Monoclinic K2CaSnS4 from first principles

K2CaSnS4 was modelled from K2MgZrS4 (P2/m) by replacing Mg by Ca, then replacing Zr by Sn.

How was it computed?
Structure relaxed by HSE06 in our DFT code. Also run on that structure: G0W0@HSE06 (VASP). Relaxed separately: r2SCAN (our DFT code).

Computing times, on virtual CPUs of a shared AMD EPYC server
Method | k-points | One run
HSE06 (our DFT code) | 4×7×4 | 69 s on 2 CPUs
r2SCAN (our DFT code) | 4×7×4 | 49 s on 1 CPU
r2SCAN+D3(BJ)-ATM (our DFT code) | 4×7×4 | 60 s on 1 CPU
G0W0@HSE06 (VASP) | 2×4×2 | not given
One run is the wall time to compute the 8-atom cell from scratch, at fixed geometry with those k-points, plus any analysis of its bands, orbitals and charges, which differs between methods.

The G0W0@HSE06 gap is rough, as its basis and k-mesh aren't fully converged. The formation energy's elemental references include the S8 molecule.

Where are the atoms?
Monoclinic, P2/m (No. 10), with a = 6.939 Å, b = 3.983 Å, c = 7.649 Å, β = 107.2°
Ca 1f (0, 1/2, 1/2)
S 2m (0.264, 0, 0.695), 2n (0.284, 1/2, 0.302)
K 1a (0, 0, 0), 1e (1/2, 1/2, 0)
Sn 1g (1/2, 0, 1/2)

K has 6 S at 3.10 to 3.37 Å; Ca has 6 S at 2.82 Å; Sn has 6 S at 2.52 to 2.68 Å.

What is known of its stability?
At 0 K, HSE06 finds no imaginary vibration at the zone centre.

What does the calculation predict?
Property | Method and value
Band gap (eV) | HSE06 gives 1.55, G0W0@HSE06 gives 2.25, r2SCAN gives 0.94
Formation energy (eV/atom) | HSE06 gives −1.273, r2SCAN gives −1.398
Volume per atom (Å³) | HSE06 gives 25.24, r2SCAN gives 25.20
Harmonic-mean electron mass (m_e) | r2SCAN gives 0.278
Harmonic-mean hole mass (m_e) | r2SCAN gives 0.67

In HSE06 the gap is direct. Local-orbital vdW-DF2 in the program SIESTA disagrees on the band gap, giving 0.09 eV.